Relaxed structures: Ca2HgO3

In Ca2HgO3, a fraction x of the Hg atoms was replaced by Mn. Every composition used one cell of 12 atoms with 2 of these sites, and the atoms and the lattice relaxed.

Ca2HgO3 (Immm), relaxed in r2SCAN+rVV10 (our DFT code):
{"group": "Immm", "cell": {"a": 3.422, "b": 4.762, "c": 10.145}, "sites": [["Ca", "4i", 0, 0, 0.3355], ["Hg", "2a", 0, 0, 0], ["O", "2d", 0, 0.5, 0], ["O", "4j", 0, 0.5, 0.3232]]}

Ca2HgO3 (Immm), relaxed in LDA (SIESTA):
{"group": "Immm", "cell": {"a": 3.369, "b": 4.71, "c": 9.98}, "sites": [["Ca", "4i", 0, 0, 0.3358], ["Hg", "2a", 0, 0, 0], ["O", "2d", 0, 0.5, 0], ["O", "4j", 0, 0.5, 0.3234]]}

Ca4MnHgO6 (C2/m), spin-polarized, relaxed in PBEsol (our DFT code):
{"group": "C2/m", "cell": {"a": 5.79, "b": 9.945, "c": 5.779, "beta": 109.13}, "sites": [["Ca", "4g", 0, 0.3367, 0], ["Ca", "4h", 0, 0.1642, 0.5], ["Hg", "2d", 0, 0.5, 0.5], ["Mn", "2a", 0, 0, 0], ["O", "4i", 0.2166, 0, 0.7819], ["O", "8j", 0.24, 0.1693, 0.2426]]}

Ca4MnHgO6 (C2/m), spin-polarized, relaxed in r2SCAN+rVV10 (our DFT code):
{"group": "C2/m", "cell": {"a": 5.81, "b": 9.955, "c": 5.804, "beta": 109.47}, "sites": [["Ca", "4g", 0, 0.3364, 0], ["Ca", "4h", 0, 0.1642, 0.5], ["Hg", "2d", 0, 0.5, 0.5], ["Mn", "2a", 0, 0, 0], ["O", "4i", 0.2238, 0, 0.7754], ["O", "8j", 0.2424, 0.1679, 0.2444]]}

Ca4MnHgO6 (C2/m), spin-polarized, relaxed in HSE06 (our DFT code):
{"group": "C2/m", "cell": {"a": 5.836, "b": 9.992, "c": 5.833, "beta": 109.72}, "sites": [["Ca", "4g", 0, 0.336, 0], ["Ca", "4h", 0, 0.1639, 0.5], ["Hg", "2d", 0, 0.5, 0.5], ["Mn", "2a", 0, 0, 0], ["O", "4i", 0.2273, 0, 0.7728], ["O", "8j", 0.2449, 0.1667, 0.2466]]}

Ca4MnHgO6 (C2/m), spin-polarized, relaxed in LDA (SIESTA):
{"group": "C2/m", "cell": {"a": 5.722, "b": 9.826, "c": 5.713, "beta": 109.19}, "sites": [["Ca", "4g", 0, 0.3364, 0], ["Ca", "4h", 0, 0.1645, 0.5], ["Hg", "2d", 0, 0.5, 0.5], ["Mn", "2a", 0, 0, 0], ["O", "4i", 0.221, 0, 0.7773], ["O", "8j", 0.2398, 0.1683, 0.2422]]}

Ca2MnO3 (Immm), spin-polarized, relaxed in HSE06 (our DFT code):
{"group": "Immm", "cell": {"a": 3.301, "b": 4.712, "c": 9.867}, "sites": [["Ca", "4i", 0, 0, 0.3352], ["Mn", "2a", 0, 0, 0], ["O", "2d", 0, 0.5, 0], ["O", "4j", 0, 0.5, 0.3423]]}

Ca2MnO3 (Immm), spin-polarized, relaxed in LDA (SIESTA):
{"group": "Immm", "cell": {"a": 3.246, "b": 4.633, "c": 9.667}, "sites": [["Ca", "4i", 0, 0, 0.3346], ["Mn", "2a", 0, 0, 0], ["O", "2d", 0, 0.5, 0], ["O", "4j", 0, 0.5, 0.3434]]}
